Trigonal GaSb3Se3Te3 from first principles

This crystal was modelled from BiSb3Se3Te3 (R3m; itself made from BiSb3Te6 by substitution) by replacing Bi by Ga.

VASP relaxed the cell in PBE+D3(BJ), with PBE PAW potentials (Ga_d, Se, Sb, Te), a 450 eV cutoff, Gaussian smearing of 0.1 eV. That geometry also served for r2SCAN+rVV10 (VASP).

Computing times, on virtual CPUs of a shared server
Method | k-points | One run
PBE+D3(BJ) (VASP) | 9×9×2 | 4.3 min on 1 CPU
r2SCAN+rVV10 (VASP) | 9×9×2 | 14 min on 2 CPUs
One run is the wall time to compute the 10-atom cell from scratch, at fixed geometry with those k-points, plus any analysis of its bands, orbitals and charges, which differs between methods.

An atom moved by 1.2 Å as the cell relaxed, so its bonds may not be those that it was built with. Spin-orbit coupling is left out of the properties listed below, though the crystal holds Te.

The crystal is trigonal (P3m1). Its primitive cell in extended XYZ format, in Å:
10
Lattice="2.0708 3.5936 -0.2225 4.1476 -0.0034 -0.2225 -1.0385 -0.5996 -19.3471" pbc="T T T"
Se -0.228 -0.132 -6.186
Se 0.101 0.058 -0.06
Se 1.673 0.966 -9.54
Sb 4.149 2.395 -2.178
Sb 1.229 0.709 -17.812
Sb 3.836 2.215 -8
Te 3.396 1.961 -16.192
Te -0.592 -0.342 -12.969
Te 1.982 1.144 -3.778
Ga 1.546 0.892 -11.905

Band gap (eV): PBE+D3(BJ) gives 0.23, r2SCAN+rVV10 gives 0.32
Formation energy (eV/atom): PBE+D3(BJ) gives −0.234
Volume per atom (Å³): PBE+D3(BJ) gives 28.96

The PBE+D3(BJ) gap is so narrow that the bands may be crossed or inverted.